Relaxed structures: Hf2WTiO8

Films of Hf2WTiO8 were cut with (010) or (100) faces. Each has the bulk's composition, and bare surfaces. Indices refer to the conventional cell of the ordered crystal (Imm2). On the tetragonal axes of the simpler crystal in which Ti and W aren't told apart, (010) is of the type {100} and (100) is of the type {100}. The in-plane lattice was held at the bulk's, and all atoms relaxed.

Hf2WTiO8 (Imm2), spin-polarized, relaxed in PBEsol:
{"group": "Imm2", "cell": {"a": 6.678, "b": 6.758, "c": 6.199}, "sites": [["Hf", "2a", 0, 0, 0.7485], ["Hf", "2b", 0, 0.5, 0.0067], ["O", "4c", 0.1938, 0.5, 0.2588], ["O", "4c", 0.202, 0.5, 0.7386], ["O", "4d", 0, 0.1945, 0.0084], ["O", "4d", 0, 0.2011, 0.4874], ["Ti", "2b", 0, 0.5, 0.5033], ["W", "2a", 0, 0, 0.255]]}

The (010) surface of Hf2WTiO8 (Imm2), 10.1 Å film, spin-polarized, relaxed in r2SCAN:
36
Lattice="6.2642 0 0 0 6.6734 0 0 0 22.4757" pbc="T T F"
O 0.077 3.337 6.602
O 3.044 3.337 6.6
O 1.593 1.292 7.675
O 4.652 1.259 7.657
W 1.563 3.337 7.652
O 1.593 5.381 7.675
O 4.652 5.415 7.657
Ti 3.127 0 7.908
Hf 4.693 3.337 7.852
Hf 6.249 0 8.012
O 0.067 3.337 9.175
O 3.062 3.337 9.156
O 3.217 0 9.734
O 6.243 0 9.924
Hf 1.706 0 11.238
W 4.581 0 11.238
O 1.523 2.034 11.238
O 4.775 1.996 11.238
Hf 3.091 3.337 11.238
Ti 6.247 3.337 11.238
O 1.523 4.64 11.238
O 4.775 4.677 11.238
O 6.243 0 12.552
O 3.217 0 12.742
O 0.067 3.337 13.301
O 3.062 3.337 13.32
Hf 6.249 0 14.464
Ti 3.127 0 14.567
Hf 4.693 3.337 14.624
O 1.593 1.292 14.8
O 4.652 1.259 14.818
W 1.563 3.337 14.824
O 1.593 5.381 14.8
O 4.652 5.415 14.818
O 0.077 3.337 15.874
O 3.044 3.337 15.876

The (010) surface of Hf2WTiO8 (Imm2), 10.1 Å film, spin-polarized, relaxed in PBEsol (doubtful):
36
Lattice="6.1998 0 0 0 6.6773 0 0 0 22.4757" pbc="T T F"
O 0.074 3.339 6.579
O 3.004 3.339 6.586
O 4.614 1.267 7.644
O 4.614 5.411 7.644
O 1.578 1.322 7.693
W 1.532 3.339 7.663
O 1.578 5.356 7.693
Hf 4.634 3.339 7.842
Ti 3.094 0 7.909
Hf 6.183 0 8.025
O 3.01 3.339 9.15
O 0.087 3.339 9.165
O 3.214 0 9.73
O 6.158 0 9.935
Hf 1.697 0 11.238
W 4.526 0 11.238
O 1.501 2.031 11.238
O 4.745 1.985 11.238
Hf 3.058 3.339 11.238
Ti 6.178 3.339 11.238
O 1.501 4.646 11.238
O 4.745 4.692 11.238
O 6.158 0 12.54
O 3.214 0 12.746
O 0.087 3.339 13.31
O 3.01 3.339 13.326
Hf 6.183 0 14.451
Ti 3.094 0 14.566
Hf 4.634 3.339 14.634
O 1.578 1.322 14.783
O 4.614 1.267 14.832
W 1.532 3.339 14.813
O 1.578 5.356 14.783
O 4.614 5.411 14.832
O 0.074 3.339 15.896
O 3.004 3.339 15.889

The (100) surface of Hf2WTiO8 (Imm2), 10.0 Å film, spin-polarized, relaxed in r2SCAN:
36
Lattice="6.7467 0 0 0 6.2642 0 0 0 22.3676" pbc="T T F"
O 0 1.504 6.484
O 0 4.827 6.64
Ti 0 0.119 7.568
O 2.115 3.113 7.579
O 4.631 3.113 7.579
O 2.078 0.042 7.664
O 4.669 0.042 7.664
Hf 0 3.132 7.689
W 3.373 1.566 7.94
Hf 3.373 4.729 7.923
O 0 1.512 9.096
O 0 4.581 9.293
O 3.373 1.604 9.803
O 3.373 4.68 9.847
Hf 0 1.577 11.184
O 1.376 3.143 11.184
Ti 3.373 3.089 11.184
O 5.371 3.143 11.184
W 0 4.655 11.184
O 1.324 6.197 11.184
Hf 3.373 6.228 11.184
O 5.423 6.197 11.184
O 3.373 4.68 12.521
O 3.373 1.604 12.565
O 0 4.581 13.074
O 0 1.512 13.272
W 3.373 1.566 14.428
Hf 3.373 4.729 14.445
O 2.078 0.042 14.703
O 4.669 0.042 14.703
Hf 0 3.132 14.679
Ti 0 0.119 14.799
O 2.115 3.113 14.789
O 4.631 3.113 14.789
O 0 4.827 15.727
O 0 1.504 15.883

The (100) surface of Hf2WTiO8 (Imm2), 10.0 Å film, spin-polarized, relaxed in PBEsol:
36
Lattice="6.7561 0 0 0 6.1998 0 0 0 22.3676" pbc="T T F"
O 0 1.48 6.501
O 0 4.764 6.615
O 2.077 0.044 7.638
O 4.679 0.044 7.638
Ti 0 0.083 7.583
O 2.12 3.049 7.566
O 4.636 3.049 7.566
Hf 0 3.09 7.694
Hf 3.378 4.668 7.925
W 3.378 1.528 7.955
O 0 1.507 9.115
O 0 4.598 9.267
O 3.378 1.645 9.803
O 3.378 4.619 9.851
Hf 0 1.559 11.184
Ti 3.378 3.054 11.184
O 1.375 3.164 11.184
O 5.381 3.164 11.184
W 0 4.595 11.184
O 1.336 6.13 11.184
O 5.42 6.13 11.184
Hf 3.378 6.16 11.184
O 3.378 4.619 12.516
O 3.378 1.645 12.565
O 0 4.598 13.101
O 0 1.507 13.253
W 3.378 1.528 14.413
Hf 3.378 4.668 14.443
O 2.077 0.044 14.73
O 4.679 0.044 14.73
Hf 0 3.09 14.673
Ti 0 0.083 14.785
O 2.12 3.049 14.801
O 4.636 3.049 14.801
O 0 4.764 15.753
O 0 1.48 15.867
